Relaxed structures from a DFT study of interstitial Ni in AlSb (F-43m)

They can include metastable forms and reference structures, such as a clean host or a free molecule. Learned potentials proposed many of the starting structures, and made any amorphous part.

A periodic cell (Al27NiSb27, charge +2, atomic moments summing to 1.3 μB), relaxed in r2SCAN+rVV10:
55
Lattice="9.2372 0 -9.2372 0 9.2372 -9.2372 9.2372 9.2372 0" pbc="T T T"
Sb 10.812 10.77 -16.957
Sb 13.886 13.84 -16.954
Sb 16.957 16.906 -16.958
Al 12.387 15.407 -15.419
Sb 10.792 7.695 -13.864
Sb 7.721 10.787 -13.864
Sb 13.895 10.764 -13.896
Sb 16.949 13.845 -13.883
Sb 13.852 17.028 -13.855
Sb 10.721 13.872 -13.831
Ni 13.046 14.653 -13.07
Al 15.413 15.402 -12.372
Al 9.248 9.241 -12.333
Al 12.367 12.288 -12.347
Sb 10.793 4.625 -10.79
Sb 7.696 7.69 -10.791
Sb 13.866 7.695 -10.791
Sb 4.645 10.791 -10.78
Sb 10.788 10.784 -10.791
Sb 16.958 10.772 -10.816
Sb 7.7 13.849 -10.788
Sb 10.773 16.963 -10.767
Sb 13.829 13.872 -10.722
Al 6.223 3.062 -9.251
Al 9.254 6.173 -9.255
Al 9.231 0.022 -9.233
Al 3.049 6.215 -9.202
Al 6.168 9.248 -9.247
Al 12.335 9.243 -9.247
Al 9.258 12.344 -9.249
Sb 7.712 4.637 -7.71
Sb 4.641 7.707 -7.696
Sb 10.792 7.689 -7.695
Sb 7.739 10.763 -7.731
Sb 13.867 10.786 -7.719
Sb 10.792 13.853 -7.695
Al 6.228 0.022 -6.223
Al 3.102 3.096 -6.163
Al 9.249 3.059 -6.222
Al 0.021 6.165 -6.16
Al 6.164 6.168 -6.161
Al 3.087 9.24 -6.163
Al 9.253 9.248 -6.159
Al 6.196 12.309 -6.192
Sb 4.633 4.623 -4.628
Sb 7.7 7.705 -4.637
Sb 10.787 10.791 -4.639
Al 0.021 3.101 -3.091
Al 6.167 3.094 -3.099
Al 3.093 6.169 -3.092
Al 6.162 9.241 -3.087
Al 3.051 0.059 -3.043
Al 9.206 6.216 -3.039
Al 3.091 3.097 -0.02
Al 6.162 6.164 -0.021

A periodic cell (Al27NiSb27, charge +4), relaxed in r2SCAN+rVV10:
55
Lattice="9.2372 0 -9.2372 0 9.2372 -9.2372 9.2372 9.2372 0" pbc="T T T"
Al 9.225 9.291 -18.397
Sb 10.804 10.783 -16.915
Sb 13.836 13.851 -16.946
Sb 16.915 16.898 -16.93
Al 9.237 6.167 -15.376
Al 12.295 9.218 -15.384
Al 6.197 9.284 -15.377
Al 15.347 12.343 -15.382
Sb 13.756 16.869 -13.956
Sb 13.84 10.748 -13.866
Sb 10.716 13.823 -13.876
Sb 10.765 7.679 -13.846
Sb 7.689 10.774 -13.805
Sb 16.87 13.87 -13.84
Al 12.218 12.245 -12.384
Al 9.237 3.094 -12.3
Al 12.304 6.16 -12.322
Al 9.231 9.218 -12.319
Al 15.356 9.232 -12.312
Al 6.141 6.223 -12.225
Al 3.128 9.256 -12.219
Ni 12.925 16.011 -11.713
Sb 10.769 4.619 -10.787
Sb 13.827 7.684 -10.785
Sb 10.733 10.747 -10.758
Sb 16.919 10.756 -10.806
Sb 13.772 13.741 -10.84
Sb 7.653 13.849 -10.761
Sb 10.669 16.878 -10.845
Sb 7.693 7.723 -10.73
Sb 4.641 10.801 -10.733
Al 9.229 6.152 -9.259
Al 12.302 9.23 -9.258
Al 9.228 12.349 -9.253
Al 6.202 3.076 -9.177
Al 12.29 3.104 -9.249
Al 3.147 6.232 -9.231
Al 15.357 6.176 -9.245
Al 6.177 9.288 -9.204
Sb 7.697 4.639 -7.686
Sb 4.648 7.727 -7.678
Sb 10.727 7.712 -7.729
Sb 7.705 10.825 -7.662
Sb 13.818 10.752 -7.705
Sb 10.783 13.873 -7.738
Al 9.188 3.047 -6.181
Al 12.199 6.106 -6.236
Al 6.136 6.157 -6.154
Al 9.22 9.25 -6.158
Al 3.088 3.097 -6.149
Sb 4.602 4.621 -4.617
Sb 7.653 7.716 -4.64
Sb 10.78 10.738 -4.617
Al 6.128 3.103 -3.086
Al 9.131 6.113 -3.149

A periodic cell (Al27NiSb27), relaxed in r2SCAN+rVV10:
55
Lattice="9.2372 0 -9.2372 0 9.2372 -9.2372 9.2372 9.2372 0" pbc="T T T"
Sb 16.949 16.902 -16.95
Sb 10.799 10.762 -16.947
Sb 13.861 13.847 -16.943
Al 9.247 12.283 -15.425
Al 12.344 15.359 -15.376
Al 15.427 18.449 -15.427
Sb 7.703 10.764 -13.865
Sb 13.861 10.779 -13.856
Sb 16.944 13.848 -13.861
Sb 10.775 7.703 -13.848
Sb 10.714 13.875 -13.846
Sb 13.839 16.991 -13.844
Ni 13.075 14.639 -13.066
Al 12.315 6.157 -12.313
Al 9.238 9.238 -12.301
Al 12.346 12.345 -12.339
Al 15.376 15.362 -12.347
Sb 10.773 4.625 -10.771
Sb 7.673 7.681 -10.797
Sb 13.851 7.701 -10.774
Sb 4.629 10.784 -10.776
Sb 10.795 10.803 -10.794
Sb 16.946 10.765 -10.799
Sb 7.693 13.848 -10.774
Sb 10.777 16.934 -10.776
Sb 13.85 13.88 -10.707
Al 3.063 6.183 -9.201
Al 9.234 6.174 -9.236
Al 6.165 9.232 -9.241
Al 12.302 9.236 -9.238
Al 9.246 12.313 -9.239
Al 15.425 12.284 -9.245
Al 9.239 18.469 -9.239
Sb 7.705 4.615 -7.703
Sb 4.63 7.708 -7.683
Sb 10.797 7.679 -7.675
Sb 7.706 10.773 -7.703
Sb 13.864 10.763 -7.704
Sb 10.779 13.85 -7.688
Al 3.095 3.072 -6.161
Al 6.162 6.147 -6.157
Al 9.247 9.231 -6.163
Al 6.161 12.316 -6.16
Al 0.014 6.147 -6.146
Al 3.088 9.232 -6.144
Sb 4.62 4.619 -4.617
Sb 7.691 7.707 -4.626
Sb 10.777 10.784 -4.627
Al 3.061 0.025 -3.059
Al 0.012 3.082 -3.084
Al 6.165 3.073 -3.091
Al 9.207 6.18 -3.06
Al 6.147 9.229 -3.085
Al 3.086 3.082 -0.009
Al 6.148 6.144 -0.012

A periodic cell (Al27NiSb27, charge -2), relaxed in r2SCAN+rVV10:
55
Lattice="9.2372 0 -9.2372 0 9.2372 -9.2372 9.2372 9.2372 0" pbc="T T T"
Sb 13.928 13.822 -17.052
Sb 16.953 16.921 -16.951
Sb 10.805 10.788 -16.932
Al 9.266 12.328 -15.386
Al 12.46 15.263 -15.376
Al 15.409 18.456 -15.405
Al 14.548 13.136 -14.556
Sb 17.058 13.784 -13.956
Sb 10.785 7.681 -13.876
Sb 7.721 10.76 -13.863
Sb 13.845 10.671 -13.836
Sb 10.714 13.908 -13.801
Sb 13.844 16.997 -13.836
Ni 13.219 14.434 -13.22
Al 15.382 15.234 -12.478
Al 12.382 12.315 -12.374
Al 9.243 9.2 -12.293
Al 6.172 12.3 -12.315
Sb 7.639 7.622 -10.856
Sb 10.788 4.603 -10.791
Sb 13.875 7.683 -10.788
Sb 4.658 10.743 -10.764
Sb 10.789 10.783 -10.79
Sb 16.937 10.785 -10.804
Sb 7.735 13.827 -10.78
Sb 10.778 16.952 -10.771
Sb 13.812 13.9 -10.709
Al 9.258 6.196 -9.263
Al 3.111 12.3 -9.268
Al 15.395 12.324 -9.261
Al 6.2 15.376 -9.288
Al 9.241 0.02 -9.237
Al 3.073 6.186 -9.192
Al 12.295 9.204 -9.243
Al 6.3 9.261 -9.212
Al 9.201 12.201 -9.197
Sb 7.722 4.62 -7.718
Sb 4.661 7.723 -7.72
Sb 13.868 10.758 -7.721
Sb 10.788 13.826 -7.736
Sb 10.842 7.636 -7.646
Sb 7.587 10.899 -7.577
Al 9.216 9.263 -6.289
Al 6.17 6.157 -6.169
Al 3.098 9.207 -6.175
Al 12.32 12.296 -6.172
Al 9.288 15.37 -6.203
Sb 7.722 7.717 -4.657
Sb 10.78 10.736 -4.651
Sb 4.636 4.597 -4.637
Al 3.087 0.03 -3.075
Al 3.097 6.139 -3.097
Al 9.193 6.19 -3.062
Al 6.18 9.202 -3.095
Al 9.276 12.292 -3.114

A periodic cell (Al27NiSb27, charge -1, atomic moments summing to 0.4 μB), relaxed in r2SCAN+rVV10:
55
Lattice="9.2372 0 -9.2372 0 9.2372 -9.2372 9.2372 9.2372 0" pbc="T T T"
Sb 10.807 10.757 -16.953
Sb 13.868 13.859 -17.039
Sb 16.964 16.899 -16.962
Al 9.257 12.285 -15.426
Al 12.376 15.346 -15.43
Al 15.435 18.447 -15.43
Al 14.588 13.114 -14.593
Sb 10.789 7.678 -13.872
Sb 7.721 10.753 -13.867
Sb 17.048 13.828 -13.892
Sb 10.742 13.863 -13.855
Sb 13.866 16.967 -13.859
Sb 13.803 10.699 -13.799
Ni 13.22 14.471 -13.22
Al 15.437 15.318 -12.395
Al 9.25 9.206 -12.303
Al 6.177 12.301 -12.325
Al 12.312 12.288 -12.308
Sb 10.791 4.601 -10.793
Sb 7.668 7.679 -10.798
Sb 13.87 7.68 -10.791
Sb 4.664 10.745 -10.777
Sb 16.958 10.753 -10.805
Sb 7.741 13.829 -10.794
Sb 10.799 16.924 -10.793
Sb 10.743 10.778 -10.743
Sb 13.862 13.857 -10.74
Al 9.258 6.174 -9.263
Al 12.305 9.212 -9.25
Al 3.101 12.285 -9.275
Al 15.432 12.281 -9.254
Al 6.196 15.373 -9.291
Al 9.258 18.456 -9.253
Al 3.102 6.172 -9.223
Al 6.284 9.297 -9.176
Al 9.167 12.228 -9.163
Sb 7.72 4.614 -7.719
Sb 4.666 7.711 -7.719
Sb 10.783 7.693 -7.677
Sb 13.873 10.75 -7.719
Sb 10.806 13.826 -7.743
Sb 7.539 10.949 -7.532
Al 9.177 9.3 -6.271
Al 6.171 6.148 -6.167
Al 3.099 9.203 -6.176
Al 12.33 12.297 -6.174
Al 9.296 15.366 -6.202
Sb 7.723 7.707 -4.659
Sb 10.79 10.736 -4.656
Sb 4.638 4.596 -4.637
Al 3.094 0.015 -3.081
Al 3.098 6.135 -3.099
Al 9.226 6.172 -3.089
Al 6.179 9.201 -3.097
Al 9.283 12.276 -3.102

A periodic cell (Al27NiSb27, charge +1, atomic moments summing to 0.7 μB), relaxed in r2SCAN+rVV10:
55
Lattice="9.2372 0 -9.2372 0 9.2372 -9.2372 9.2372 9.2372 0" pbc="T T T"
Sb 10.81 10.768 -16.959
Sb 13.875 13.84 -16.95
Sb 16.956 16.903 -16.955
Al 12.385 15.392 -15.4
Sb 10.794 7.699 -13.861
Sb 7.717 10.782 -13.865
Sb 13.885 10.77 -13.885
Sb 16.951 13.84 -13.874
Sb 10.714 13.871 -13.83
Sb 13.851 17.02 -13.845
Ni 13.04 14.657 -13.053
Al 12.361 12.308 -12.356
Al 15.403 15.392 -12.38
Al 9.25 9.236 -12.329
Sb 10.789 4.629 -10.788
Sb 7.688 7.687 -10.794
Sb 13.864 7.699 -10.792
Sb 4.645 10.801 -10.781
Sb 10.791 10.791 -10.79
Sb 16.958 10.771 -10.811
Sb 7.704 13.862 -10.794
Sb 10.78 16.965 -10.776
Sb 13.834 13.874 -10.717
Al 6.219 3.056 -9.253
Al 9.256 6.172 -9.253
Al 6.174 9.249 -9.253
Al 9.26 12.345 -9.255
Al 9.235 0.012 -9.237
Al 3.065 6.221 -9.206
Al 12.332 9.236 -9.249
Sb 7.711 4.636 -7.711
Sb 4.645 7.722 -7.694
Sb 10.798 7.686 -7.684
Sb 7.735 10.776 -7.73
Sb 13.867 10.781 -7.716
Sb 10.796 13.861 -7.699
Al 6.22 0.01 -6.218
Al 3.106 3.092 -6.166
Al 9.254 3.054 -6.219
Al 0.023 6.159 -6.155
Al 6.168 6.165 -6.165
Al 3.09 9.237 -6.16
Al 9.258 9.249 -6.169
Al 6.189 12.307 -6.187
Sb 4.634 4.631 -4.631
Sb 7.695 7.723 -4.643
Sb 10.787 10.799 -4.639
Al 3.063 0.061 -3.056
Al 0.024 3.091 -3.09
Al 6.17 3.093 -3.102
Al 3.092 6.159 -3.089
Al 9.209 6.224 -3.062
Al 6.16 9.238 -3.09
Al 3.09 3.092 -0.021
Al 6.157 6.158 -0.021

A periodic cell (Al27NiSb27, charge +3, atomic moments summing to 0.7 μB), relaxed in r2SCAN+rVV10:
55
Lattice="9.2372 0 -9.2372 0 9.2372 -9.2372 9.2372 9.2372 0" pbc="T T T"
Sb 10.796 10.775 -16.921
Sb 13.839 13.849 -16.949
Sb 16.917 16.907 -16.93
Al 9.229 6.167 -15.383
Al 12.298 9.222 -15.382
Al 15.357 12.343 -15.384
Sb 10.762 7.679 -13.85
Sb 13.844 10.753 -13.867
Sb 10.724 13.827 -13.879
Sb 13.779 16.875 -13.944
Sb 7.688 10.771 -13.814
Sb 16.883 13.864 -13.834
Al 12.23 12.257 -12.378
Al 9.228 3.09 -12.31
Al 6.141 6.228 -12.253
Al 12.301 6.157 -12.319
Al 9.231 9.22 -12.315
Al 15.36 9.233 -12.31
Al 3.118 9.251 -12.245
Ni 12.942 16.027 -11.688
Sb 10.762 4.613 -10.785
Sb 13.826 7.686 -10.784
Sb 10.739 10.752 -10.763
Sb 16.916 10.762 -10.796
Sb 13.782 13.757 -10.827
Sb 7.657 13.851 -10.767
Sb 10.675 16.878 -10.828
Sb 7.691 7.719 -10.736
Sb 4.632 10.789 -10.743
Al 9.226 6.153 -9.252
Al 12.299 9.231 -9.252
Al 9.224 12.343 -9.252
Al 9.221 0.054 -9.184
Al 6.185 3.084 -9.191
Al 12.294 3.099 -9.246
Al 3.115 6.229 -9.23
Al 15.36 6.176 -9.246
Al 6.174 9.283 -9.202
Sb 7.691 4.634 -7.686
Sb 4.637 7.721 -7.684
Sb 10.731 7.709 -7.721
Sb 7.706 10.818 -7.664
Sb 13.82 10.76 -7.703
Sb 10.779 13.859 -7.726
Al 6.184 0.052 -6.152
Al 3.072 3.089 -6.15
Al 9.193 3.051 -6.179
Al 12.219 6.112 -6.229
Al 6.13 6.158 -6.153
Al 9.223 9.249 -6.151
Sb 4.598 4.614 -4.618
Sb 7.655 7.71 -4.639
Sb 10.782 10.736 -4.6
Al 6.131 3.099 -3.081
Al 9.143 6.117 -3.144

A periodic cell (Al27NiSb27, charge +3, atomic moments summing to 1.8 μB), relaxed in r2SCAN+rVV10:
55
Lattice="9.2372 0 -9.2372 0 9.2372 -9.2372 9.2372 9.2372 0" pbc="T T T"
Sb 10.792 10.79 -16.922
Sb 13.848 13.84 -16.948
Sb 16.92 16.919 -16.93
Al 12.292 9.231 -15.385
Al 15.363 12.326 -15.384
Al 18.459 15.396 -15.387
Sb 10.757 7.683 -13.856
Sb 13.842 10.751 -13.868
Sb 10.73 13.83 -13.883
Sb 13.788 16.879 -13.943
Sb 7.687 10.787 -13.816
Sb 16.881 13.868 -13.839
Al 12.231 12.251 -12.384
Al 6.151 6.225 -12.265
Al 12.29 6.165 -12.318
Al 9.221 9.229 -12.313
Al 15.362 9.238 -12.308
Al 3.117 9.254 -12.254
Al 18.46 12.319 -12.315
Ni 12.952 16.041 -11.67
Sb 10.757 4.609 -10.783
Sb 13.836 7.67 -10.783
Sb 10.749 10.752 -10.775
Sb 16.913 10.773 -10.794
Sb 7.667 13.839 -10.769
Sb 13.778 13.767 -10.825
Sb 10.671 16.875 -10.82
Sb 7.692 7.722 -10.74
Sb 4.633 10.793 -10.738
Al 9.221 0.054 -9.186
Al 6.185 3.075 -9.191
Al 12.297 3.097 -9.246
Al 3.104 6.221 -9.219
Al 9.226 6.162 -9.248
Al 15.372 6.168 -9.238
Al 12.304 9.236 -9.25
Al 6.168 9.278 -9.202
Al 9.226 12.325 -9.248
Sb 7.686 4.641 -7.689
Sb 4.63 7.724 -7.684
Sb 10.745 7.704 -7.72
Sb 7.708 10.806 -7.67
Sb 13.822 10.771 -7.704
Sb 10.769 13.863 -7.723
Al 6.189 0.053 -6.156
Al 9.191 3.058 -6.177
Al 12.232 6.104 -6.227
Al 12.3 12.315 -6.153
Al 6.124 6.166 -6.148
Al 9.224 9.246 -6.15
Sb 4.592 4.611 -4.622
Sb 7.66 7.704 -4.634
Sb 10.772 10.749 -4.605
Al 6.121 3.097 -3.073
Al 9.147 6.106 -3.142

A periodic cell (Al27NiSb27, charge +2, atomic moments summing to 1.3 μB), relaxed in r2SCAN+rVV10:
55
Lattice="9.2372 0 -9.2372 0 9.2372 -9.2372 9.2372 9.2372 0" pbc="T T T"
Al 9.292 9.257 -18.43
Sb 16.873 16.892 -16.996
Sb 10.815 10.784 -16.908
Sb 13.856 13.839 -16.93
Al 6.185 9.272 -15.351
Sb 10.818 7.699 -13.85
Sb 10.798 13.843 -13.872
Sb 16.962 13.862 -13.906
Sb 13.868 16.915 -13.862
Sb 7.746 10.774 -13.843
Sb 13.887 10.793 -13.846
Al 6.178 6.151 -12.326
Al 9.248 9.202 -12.315
Al 3.143 9.272 -12.309
Al 6.162 12.287 -12.325
Al 12.316 12.31 -12.318
Sb 10.733 16.893 -10.853
Sb 10.783 4.598 -10.783
Sb 7.713 7.666 -10.783
Sb 13.849 7.697 -10.798
Sb 10.799 10.735 -10.797
Sb 16.946 10.75 -10.78
Sb 7.696 13.831 -10.785
Sb 13.833 13.863 -10.778
Sb 4.647 10.77 -10.739
Al 9.196 12.226 -9.297
Al 6.165 3.083 -9.239
Al 9.252 6.14 -9.247
Al 3.084 6.188 -9.184
Al 6.179 9.197 -9.245
Al 12.318 9.213 -9.233
Ni 9.901 16.025 -8.586
Sb 7.712 4.605 -7.713
Sb 4.638 7.697 -7.675
Sb 10.782 7.674 -7.709
Sb 7.695 10.733 -7.696
Sb 13.869 10.756 -7.716
Sb 10.757 13.736 -7.747
Al 9.247 3.087 -6.169
Al 6.18 6.14 -6.176
Al 0.078 6.193 -6.177
Al 12.323 6.158 -6.171
Al 9.257 9.213 -6.175
Al 6.18 12.312 -6.178
Al 3.146 3.061 -6.097
Al 3.112 9.247 -6.142
Sb 4.65 4.628 -4.602
Sb 7.69 7.697 -4.643
Sb 10.773 10.751 -4.618
Al 0.01 3.082 -3.088
Al 3.08 6.141 -3.073
Al 9.189 6.107 -3.141
Al 6.168 9.227 -3.085
Al 6.107 6.107 -0.059
Al 3.084 3.083 -0.003

A periodic cell (Al27NiSb27, charge -1, atomic moments summing to 0.2 μB), relaxed in r2SCAN+rVV10:
55
Lattice="9.2372 0 -9.2372 0 9.2372 -9.2372 9.2372 9.2372 0" pbc="T T T"
Sb 13.875 13.858 -16.966
Sb 10.794 10.782 -16.93
Sb 16.943 16.917 -16.938
Al 9.264 12.321 -15.387
Al 15.364 12.349 -15.365
Al 15.4 18.447 -15.395
Al 12.393 15.317 -15.346
Sb 7.708 10.768 -13.867
Sb 13.856 10.779 -13.853
Sb 16.976 13.851 -13.878
Sb 10.774 7.716 -13.844
Sb 10.718 13.907 -13.801
Sb 13.824 16.994 -13.821
Ni 13.245 14.442 -13.244
Al 12.362 12.348 -12.356
Al 15.346 15.306 -12.398
Al 12.315 6.162 -12.312
Al 9.224 9.234 -12.286
Al 6.162 12.303 -12.327
Sb 10.771 4.628 -10.766
Sb 7.645 7.647 -10.828
Sb 13.842 7.717 -10.769
Sb 4.625 10.777 -10.768
Sb 10.788 10.805 -10.79
Sb 16.934 10.782 -10.796
Sb 7.686 13.85 -10.77
Sb 10.762 16.943 -10.761
Sb 13.808 13.903 -10.712
Al 15.393 12.318 -9.259
Al 9.228 0.011 -9.228
Al 3.053 6.185 -9.184
Al 9.233 6.19 -9.234
Al 6.183 9.228 -9.249
Al 12.285 9.239 -9.223
Al 9.236 12.299 -9.233
Sb 7.71 4.614 -7.707
Sb 4.632 7.72 -7.69
Sb 7.691 10.787 -7.689
Sb 13.871 10.764 -7.706
Sb 10.776 13.847 -7.686
Sb 10.819 7.656 -7.648
Al 3.096 3.063 -6.16
Al 0.028 6.152 -6.153
Al 6.166 6.153 -6.164
Al 9.248 9.232 -6.179
Al 3.093 9.235 -6.145
Sb 4.62 4.623 -4.618
Sb 7.69 7.72 -4.629
Sb 10.774 10.777 -4.622
Al 3.059 0.026 -3.055
Al 0.015 3.083 -3.089
Al 6.144 9.233 -3.089
Al 9.182 6.187 -3.049
Al 3.091 3.083 -0.006
Al 6.153 6.157 -0.021

A periodic cell (Al27NiSb27, charge -1, atomic moments summing to 0.3 μB), relaxed in r2SCAN+rVV10:
55
Lattice="9.2372 0 -9.2372 0 9.2372 -9.2372 9.2372 9.2372 0" pbc="T T T"
Sb 16.986 16.938 -16.972
Sb 10.786 10.822 -16.93
Sb 13.889 13.895 -16.93
Al 6.208 9.237 -15.424
Al 12.365 15.418 -15.413
Sb 10.802 7.731 -13.865
Sb 7.75 10.779 -13.881
Sb 13.865 10.807 -13.861
Sb 16.928 13.847 -13.905
Sb 10.825 13.873 -13.88
Sb 13.912 16.941 -13.871
Al 6.247 6.2 -12.312
Al 9.245 9.218 -12.299
Al 12.359 12.341 -12.324
Al 9.287 15.408 -12.342
Sb 4.651 10.826 -10.865
Sb 10.831 4.618 -10.751
Sb 13.913 7.698 -10.81
Sb 10.833 10.78 -10.812
Sb 16.984 10.78 -10.815
Sb 7.758 13.853 -10.809
Sb 13.919 13.879 -10.808
Sb 10.839 16.944 -10.801
Sb 7.654 7.806 -10.707
Al 6.213 3.088 -9.268
Al 3.137 6.149 -9.261
Al 9.255 6.207 -9.292
Al 0.065 9.247 -9.263
Al 12.377 9.242 -9.268
Al 9.333 12.33 -9.273
Al 6.208 15.38 -9.267
Al 3.177 12.279 -9.238
Al 6.033 9.419 -9.101
Sb 7.747 4.645 -7.733
Sb 4.635 7.68 -7.694
Sb 10.833 7.701 -7.73
Sb 7.825 10.804 -7.726
Sb 13.909 10.792 -7.721
Sb 10.823 13.885 -7.707
Ni 4.124 11.252 -7.219
Al 3.131 3.094 -6.177
Al 9.256 3.109 -6.166
Al 0.029 6.168 -6.156
Al 6.2 6.154 -6.19
Al 3.128 9.246 -6.208
Al 9.315 9.239 -6.189
Al 6.19 12.248 -6.244
Sb 7.75 7.708 -4.662
Sb 4.652 4.652 -4.633
Sb 10.815 10.804 -4.633
Al 3.129 0.008 -3.121
Al 0.036 3.124 -3.099
Al 6.215 3.093 -3.139
Al 3.089 6.17 -3.086
Al 6.199 9.243 -3.132

A periodic cell (Al64NiSb64), relaxed in r2SCAN+rVV10:
129
Lattice="-12.3163 0 12.3163 0 12.3163 12.3163 -12.3163 12.3163 0" pbc="T T T"
Al -0.007 0.006 0.008
Al -3.078 3.074 0.003
Al -9.264 9.268 0.041
Al -0.003 3.074 3.077
Al -9.229 6.154 3.072
Al -12.321 9.242 3.091
Al -6.156 9.23 3.073
Al -9.24 12.325 3.094
Sb -4.613 4.611 4.612
Sb -7.692 7.691 4.615
Sb -10.777 10.78 4.629
Sb -13.855 13.849 4.62
Al -6.153 6.15 6.151
Al -15.384 9.227 6.161
Al -9.233 9.233 6.154
Al -3.074 9.229 6.155
Al -12.316 12.319 6.169
Al -15.395 15.389 6.158
Sb -7.693 4.612 7.691
Sb -10.773 7.692 7.691
Sb -4.617 7.691 7.691
Sb -13.858 10.777 7.702
Sb -7.692 10.773 7.692
Sb -16.938 13.839 7.691
Sb -10.775 13.864 7.701
Sb -13.844 16.931 7.688
Al -12.324 3.089 9.241
Al -15.388 6.161 9.225
Al -9.234 6.153 9.231
Al -3.073 6.154 9.227
Al -12.316 9.231 9.232
Al -6.156 9.232 9.232
Al -15.408 12.304 9.245
Al -9.234 12.315 9.23
Al -3.093 12.323 9.24
Al -18.473 15.387 9.23
Al -12.304 15.41 9.245
Al -6.163 15.387 9.227
Al -9.265 0.035 9.264
Al -0.04 9.266 9.264
Sb -10.78 4.628 10.778
Sb -13.862 7.701 10.775
Sb -7.695 7.692 10.77
Sb -16.974 10.763 10.762
Sb -10.773 10.771 10.765
Sb -4.63 10.779 10.777
Sb -20.017 13.872 10.787
Sb -13.851 13.851 10.767
Sb -7.705 13.859 10.774
Sb -16.927 16.927 10.765
Sb -10.764 16.977 10.764
Sb -13.875 20.015 10.786
Al -9.242 3.09 12.321
Al -12.32 6.167 12.317
Al -6.153 6.15 12.306
Al -15.41 9.244 12.303
Al -9.237 9.234 12.31
Al -3.092 9.241 12.32
Al -18.484 12.317 12.316
Al -12.314 12.309 12.308
Al -6.17 12.317 12.316
Al -15.389 15.389 12.311
Al -9.247 15.407 12.304
Al -12.318 18.486 12.318
Sb -16.937 7.691 13.842
Sb -13.853 10.767 13.848
Sb -10.77 13.848 13.846
Sb -7.69 16.93 13.843
Sb -13.854 4.618 13.853
Sb -10.777 7.703 13.856
Sb -20.014 10.791 13.877
Sb -7.705 10.774 13.856
Sb -4.622 13.849 13.853
Sb -23.091 13.858 13.858
Sb -16.931 13.851 13.851
Sb -20.007 16.934 13.852
Sb -13.851 16.93 13.85
Sb -16.936 20.005 13.851
Sb -10.786 20.016 13.875
Sb -13.858 23.089 13.857
Al -15.393 6.158 15.392
Al -9.229 6.162 15.383
Al -12.307 9.243 15.405
Al -6.164 9.226 15.383
Al -15.389 12.311 15.388
Al -9.246 12.304 15.405
Al -3.077 12.315 15.392
Al -18.469 15.393 15.393
Al -12.311 15.387 15.387
Al -6.158 15.389 15.395
Al -15.392 18.47 15.392
Sb -13.843 7.69 16.936
Sb -16.928 10.768 16.927
Sb -13.851 13.85 16.93
Sb -7.692 13.839 16.936
Sb -20.007 13.857 16.938
Sb -23.069 16.918 16.918
Sb -16.934 16.936 16.932
Sb -10.766 16.924 16.925
Sb -20.014 20.012 16.927
Sb -13.851 20.006 16.934
Sb -16.919 23.065 16.917
Sb -10.765 10.761 16.968
Al -24.613 18.441 18.444
Al -18.444 24.607 18.443
Al -18.468 12.309 18.467
Al -12.316 12.315 18.482
Al -21.54 15.393 18.483
Al -15.394 15.393 18.466
Al -9.231 15.386 18.472
Al -18.476 18.482 18.472
Al -12.307 18.465 18.467
Al -21.532 21.526 18.506
Sb -13.875 10.789 20.014
Sb -16.936 13.855 20.006
Sb -10.789 13.871 20.016
Sb -20.005 16.939 20.014
Sb -13.854 16.933 20.005
Sb -23.167 20.034 20.031
Sb -16.93 20.012 20.009
Sb -20.035 23.16 20.03
Ni -20.8 20.799 20.804
Al -21.528 18.511 21.531
Al -18.508 21.526 21.529
Sb -13.86 13.857 23.092
Sb -16.919 16.918 23.069
Sb -23.102 23.1 23.102
Sb -20.032 20.035 23.17
Al -18.445 18.441 24.614
